Tetragonal HfMgTi2P2 from first principles

This crystal was modelled from HfZrTi2Bi2 (I4mm) by replacing Zr by Mg, then replacing Bi by P.

How was it computed?
The geometry is from r2SCAN (VASP, 450 eV cutoff) under symmetry constraints. Single-point runs followed with mTASK (VASP). Values from PBEsol (VASP) and the machine-learned potential SevenNet-0 follow a separate relaxation.

Computing times, on virtual CPUs of a shared Intel Xeon server
Method | k-points | One run
r2SCAN (VASP) | 8×8×8 | not given
PBEsol (VASP) | 8×8×8 | not given
revTPSS (VASP) | 8×8×8 | not given
mTASK (VASP) | 8×8×8 | not given
HSE06 (VASP) | 5×5×5 | not given
HSEsol (VASP) | 5×5×5 | not given
SevenNet-0 | n/a | under 1 s on 1 CPU
PBEsol+DMFT (w2dynamics) | 10×10×10 | 7.3 min on 8 CPUs
One run is the wall time to compute the 6-atom cell from scratch, at fixed geometry with those k-points, plus any analysis of its bands, orbitals and charges, which differs between methods. DMFT's k-points and times are for primitive cells, which can have fewer atoms, and one run covers its bands and all the iterations of its loop.

The formation energy's elemental references include orthorhombic P. mTASK is a more strongly nonlocal form of the meta-GGA TASK, made for the gaps of low-dimensional materials. The density of states is a broadened average over interpolated bands, and can be 20% or more from the value at the Fermi level itself. A review of the runs doubts the density of states, as the average over energy may be far from the value at the Fermi level itself, and can even change the other way.

Where are the atoms?
The crystal is tetragonal (I4mm). Its primitive cell in fractional coordinates:
a, b, c = 3.765, 3.765, 7.386 Å; α, β, γ = 104.76°, 104.76°, 90°
Ti 0.8207 0.3207 0.6413
Ti 0.3207 0.8207 0.6413
Mg 0.6452 0.6452 0.2904
Hf 0.9964 0.9964 0.9928
P 0.4494 0.4494 0.8987
P 0.1878 0.1878 0.3757

What does the calculation predict?
Property | r2SCAN | PBEsol | SevenNet-0 | mTASK
Formation energy (eV/atom) | −0.882 | −0.873 | −0.898 | n/a
Volume per atom (Å³) | 16.27 | 15.90 | 16.05 | n/a
Bulk modulus (GPa) | 129 | 131 | 113 | n/a
Density of states at E_F (states/eV per atom) | 0.84 | 0.92 | n/a | 0.74
Shear modulus (GPa) | 60 | 59 | 29 | n/a
Debye temperature from elasticity (K) | 409 | 407 | 288 | n/a
Highest phonon at Γ (cm⁻¹) | n/a | 338 | 325 | n/a

It has no band gap in r2SCAN, and the states at the Fermi level are mainly Ti d and Hf d. Dynamical mean-field theory (PBEsol+DMFT in w2dynamics; U = 3.7 eV and J = 0.57 eV on Ti d; a static U of 2 eV on P p) describes the paramagnet at 600 K. Such results depend on U and J, and some true Mott insulators stay metals. The paramagnet is a Fermi liquid. It has a mass enhancement of 1.1 and no large unscreened d moment.

What is known of its stability?
At 0 K, PBEsol finds no imaginary vibration at the zone centre.